Relaxed structures: Ta5Mn4Fe

Films of Ta5Mn4Fe with (110) faces were cut to different thicknesses. Each has the bulk's composition, and bare surfaces. The in-plane lattice was held at the bulk's, and all atoms relaxed.

Ta5Mn4Fe (P4/mmm), spin-polarized, relaxed in PBEsol:
{"group": "P4/mmm", "cell": {"a": 3.028, "c": 15.088}, "sites": [["Fe", "1d", 0.5, 0.5, 0.5], ["Mn", "2h", 0.5, 0.5, 0.1003], ["Mn", "2h", 0.5, 0.5, 0.3012], ["Ta", "1a", 0, 0, 0], ["Ta", "2g", 0, 0, 0.2], ["Ta", "2g", 0, 0, 0.3998]]}

The (110) surface of Ta5Mn4Fe (P4/mmm), 4.3 Å film, spin-polarized, relaxed in PBEsol:
20
Lattice="15.0882 0 0 0 4.2827 0 0 0 15.1414" pbc="T T F"
Ta 0 2.141 6.469
Ta 3.065 2.141 6.501
Ta 6.047 2.141 6.515
Ta 9.041 2.141 6.515
Ta 12.023 2.141 6.501
Mn 1.496 0 6.734
Mn 4.532 0 6.703
Fe 7.544 0 6.723
Mn 10.556 0 6.703
Mn 13.592 0 6.734
Mn 1.496 2.141 8.407
Mn 4.532 2.141 8.439
Fe 7.544 2.141 8.419
Mn 10.556 2.141 8.439
Mn 13.592 2.141 8.407
Ta 3.065 0 8.64
Ta 6.047 0 8.626
Ta 9.041 0 8.626
Ta 12.023 0 8.64
Ta 0 0 8.672

The (110) surface of Ta5Mn4Fe (P4/mmm), 4.3 Å film, spin-polarized, relaxed in r2SCAN (doubtful):
20
Lattice="15.2061 0 0 0 4.3122 0 0 0 15.1414" pbc="T T F"
Ta 0 2.156 6.372
Ta 3.071 2.156 6.391
Ta 6.127 2.156 6.436
Ta 9.079 2.156 6.436
Ta 12.135 2.156 6.391
Mn 1.518 0 6.697
Mn 4.567 0 6.687
Fe 7.603 0 6.718
Mn 10.639 0 6.687
Mn 13.688 0 6.697
Mn 1.518 2.156 8.444
Fe 7.603 2.156 8.423
Mn 13.688 2.156 8.444
Mn 4.567 2.156 8.454
Mn 10.639 2.156 8.454
Ta 6.127 0 8.705
Ta 9.079 0 8.705
Ta 0 0 8.769
Ta 3.071 0 8.751
Ta 12.135 0 8.751

The (110) surface of Ta5Mn4Fe (P4/mmm), 6.4 Å film, spin-polarized, relaxed in PBEsol:
30
Lattice="15.0882 0 0 0 4.2827 0 0 0 17.2827" pbc="T T F"
Ta 0 2.141 6.473
Ta 3.035 2.141 6.481
Ta 6.03 2.141 6.478
Ta 9.058 2.141 6.478
Ta 12.053 2.141 6.481
Mn 1.499 0 6.617
Mn 4.524 0 6.642
Mn 10.564 0 6.642
Mn 13.59 0 6.617
Fe 7.544 0 6.69
Ta 0 0 8.641
Ta 3.031 0 8.641
Ta 6.042 0 8.641
Ta 9.047 0 8.641
Ta 12.057 0 8.641
Mn 1.519 2.141 8.641
Mn 4.565 2.141 8.641
Fe 7.544 2.141 8.641
Mn 10.523 2.141 8.641
Mn 13.569 2.141 8.641
Mn 4.524 0 10.641
Fe 7.544 0 10.592
Mn 10.564 0 10.641
Mn 1.499 0 10.665
Mn 13.59 0 10.665
Ta 0 2.141 10.81
Ta 3.035 2.141 10.802
Ta 6.03 2.141 10.804
Ta 9.058 2.141 10.804
Ta 12.053 2.141 10.802

The (110) surface of Ta5Mn4Fe (P4/mmm), 6.4 Å film, spin-polarized, relaxed in r2SCAN (doubtful):
30
Lattice="15.2061 0 0 0 4.3122 0 0 0 17.2827" pbc="T T F"
Ta 0 2.156 6.404
Ta 3.046 2.156 6.394
Ta 12.16 2.156 6.394
Mn 1.524 0 6.542
Mn 4.53 0 6.509
Mn 10.676 0 6.509
Mn 13.682 0 6.542
Ta 6.093 2.156 6.454
Ta 9.113 2.156 6.454
Fe 7.603 0 6.631
Ta 0 0 8.641
Ta 3.035 0 8.641
Ta 6.083 0 8.641
Ta 9.123 0 8.641
Ta 12.171 0 8.641
Mn 1.509 2.156 8.641
Mn 4.544 2.156 8.641
Fe 7.603 2.156 8.641
Mn 10.663 2.156 8.641
Mn 13.697 2.156 8.641
Mn 1.524 0 10.741
Fe 7.603 0 10.652
Mn 13.682 0 10.741
Mn 4.53 0 10.774
Mn 10.676 0 10.774
Ta 6.093 2.156 10.828
Ta 9.113 2.156 10.828
Ta 0 2.156 10.878
Ta 3.046 2.156 10.889
Ta 12.16 2.156 10.889

The (110) surface of Ta5Mn4Fe (P4/mmm), 8.6 Å film, spin-polarized, relaxed in PBEsol:
40
Lattice="15.0882 0 0 0 4.2827 0 0 0 19.4241" pbc="T T F"
Ta 0 2.141 6.49
Ta 3.032 2.141 6.49
Ta 6.025 2.141 6.478
Ta 9.063 2.141 6.478
Ta 12.056 2.141 6.49
Mn 1.503 0 6.639
Mn 13.585 0 6.639
Mn 4.533 0 6.663
Fe 7.544 0 6.709
Mn 10.556 0 6.663
Ta 0 0 8.636
Ta 3.026 0 8.63
Ta 6.035 0 8.622
Ta 9.053 0 8.622
Ta 12.062 0 8.63
Mn 1.515 2.141 8.623
Mn 4.554 2.141 8.623
Fe 7.544 2.141 8.629
Mn 10.535 2.141 8.623
Mn 13.573 2.141 8.623
Mn 1.515 0 10.801
Mn 4.554 0 10.801
Fe 7.544 0 10.795
Mn 10.535 0 10.801
Mn 13.573 0 10.801
Ta 0 2.141 10.788
Ta 3.026 2.141 10.794
Ta 6.035 2.141 10.802
Ta 9.053 2.141 10.802
Ta 12.062 2.141 10.794
Fe 7.544 2.141 12.715
Mn 1.503 2.141 12.785
Mn 4.533 2.141 12.761
Mn 10.556 2.141 12.761
Mn 13.585 2.141 12.785
Ta 0 0 12.934
Ta 3.032 0 12.934
Ta 6.025 0 12.946
Ta 9.063 0 12.946
Ta 12.056 0 12.934
